Relaxed structures: RbIrSbO6

Shear strain was applied to RbIrSbO6 between [11-20] and [0001]. The strain is the decrease of the right angle between them, in hundredths of a radian. Indices refer to the conventional cell of the ordered crystal (P312). Only the atoms relaxed in the strained cells.

RbIrSbO6 (P312), spin-polarized, relaxed in N12 (VASP):
{"group": "P312", "cell": {"a": 5.261, "c": 6.329}, "sites": [["Ir", "1f", "2/3", "1/3", 0.5], ["O", "6l", 0.3426, 0.0552, 0.6711], ["Rb", "1c", "1/3", "2/3", 0], ["Sb", "1b", 0, 0, 0.5]]}

RbIrSbO6 (P312), +1.8% shear strain between [11-20] and [0001], spin-polarized, relaxed in r2SCAN (VASP):
{"group": "C2", "cell": {"a": 5.268, "b": 9.124, "c": 6.341, "beta": 91.03}, "sites": [["Ir", "2b", 0, 0.3334, 0.5], ["O", "4c", 0.1158, 0.4958, 0.3274], ["O", "4c", 0.1804, 0.1925, 0.3277], ["O", "4c", 0.1929, 0.8117, 0.3277], ["Rb", "2a", 0, 0, 0], ["Sb", "2b", 0, 0.6666, 0.5]]}

RbIrSbO6 (P312), +1.8% shear strain between [11-20] and [0001], spin-polarized, relaxed in PBEsol (VASP) (doubtful):
{"group": "C2", "cell": {"a": 5.296, "b": 9.173, "c": 6.259, "beta": 91.03}, "sites": [["Ir", "2b", 0, 0.3334, 0.5], ["O", "4c", 0.1078, 0.4941, 0.3227], ["O", "4c", 0.182, 0.1974, 0.3229], ["O", "4c", 0.1996, 0.8085, 0.3229], ["Rb", "2a", 0, 0, 0], ["Sb", "2b", 0, 0.6666, 0.5]]}

RbIrSbO6 (P312), +1.8% shear strain between [11-20] and [0001], spin-polarized, relaxed in N12 (VASP):
{"group": "C2", "cell": {"a": 5.262, "b": 9.113, "c": 6.329, "beta": 91.03}, "sites": [["Ir", "2b", 0, 0.3334, 0.5], ["O", "4c", 0.1125, 0.4953, 0.3287], ["O", "4c", 0.1813, 0.1943, 0.329], ["O", "4c", 0.1952, 0.8104, 0.329], ["Rb", "2a", 0, 0, 0], ["Sb", "2b", 0, 0.6666, 0.5]]}

RbIrSbO6 (P312), +3.6% shear strain between [11-20] and [0001], spin-polarized, relaxed in r2SCAN (VASP):
{"group": "C2", "cell": {"a": 5.269, "b": 9.124, "c": 6.342, "beta": 92.06}, "sites": [["Ir", "2b", 0, 0.3334, 0.5], ["O", "4c", 0.1121, 0.4958, 0.3272], ["O", "4c", 0.1767, 0.1926, 0.3277], ["O", "4c", 0.1892, 0.8117, 0.3278], ["Rb", "2a", 0, 0, 0], ["Sb", "2b", 0, 0.6665, 0.5]]}

RbIrSbO6 (P312), +3.6% shear strain between [11-20] and [0001], spin-polarized, relaxed in PBEsol (VASP) (doubtful):
{"group": "C2", "cell": {"a": 5.297, "b": 9.173, "c": 6.26, "beta": 92.06}, "sites": [["Ir", "2b", 0, 0.3335, 0.5], ["O", "4c", 0.104, 0.4941, 0.3225], ["O", "4c", 0.1784, 0.1975, 0.3229], ["O", "4c", 0.196, 0.8083, 0.3229], ["Rb", "2a", 0, 0.0001, 0], ["Sb", "2b", 0, 0.6666, 0.5]]}

RbIrSbO6 (P312), +3.6% shear strain between [11-20] and [0001], spin-polarized, relaxed in N12 (VASP):
{"group": "C2", "cell": {"a": 5.262, "b": 9.113, "c": 6.33, "beta": 92.06}, "sites": [["Ir", "2b", 0, 0.3334, 0.5], ["O", "4c", 0.1088, 0.4953, 0.3285], ["O", "4c", 0.1777, 0.1943, 0.329], ["O", "4c", 0.1916, 0.8103, 0.329], ["Rb", "2a", 0, 0, 0], ["Sb", "2b", 0, 0.6666, 0.5]]}

RbIrSbO6 (P312), +5.4% shear strain between [11-20] and [0001], spin-polarized, relaxed in r2SCAN (VASP):
{"group": "C2", "cell": {"a": 5.27, "b": 9.124, "c": 6.343, "beta": 93.09}, "sites": [["Ir", "2b", 0, 0.3335, 0.5], ["O", "4c", 0.1084, 0.4958, 0.3269], ["O", "4c", 0.173, 0.1926, 0.3277], ["O", "4c", 0.1856, 0.8116, 0.3278], ["Rb", "2a", 0, 0, 0], ["Sb", "2b", 0, 0.6665, 0.5]]}

RbIrSbO6 (P312), +5.4% shear strain between [11-20] and [0001], spin-polarized, relaxed in PBEsol (VASP) (doubtful):
{"group": "C2", "cell": {"a": 5.298, "b": 9.173, "c": 6.261, "beta": 93.09}, "sites": [["Ir", "2b", 0, 0.3336, 0.5], ["O", "4c", 0.1, 0.4941, 0.3222], ["O", "4c", 0.1748, 0.1976, 0.3229], ["O", "4c", 0.1925, 0.8081, 0.3228], ["Rb", "2a", 0, 0.0001, 0], ["Sb", "2b", 0, 0.6665, 0.5]]}

RbIrSbO6 (P312), +5.4% shear strain between [11-20] and [0001], spin-polarized, relaxed in N12 (VASP):
{"group": "C2", "cell": {"a": 5.264, "b": 9.113, "c": 6.331, "beta": 93.09}, "sites": [["Ir", "2b", 0, 0.3335, 0.5], ["O", "4c", 0.1049, 0.4953, 0.3282], ["O", "4c", 0.1741, 0.1944, 0.329], ["O", "4c", 0.1879, 0.8103, 0.329], ["Rb", "2a", 0, 0, 0], ["Sb", "2b", 0, 0.6666, 0.5]]}
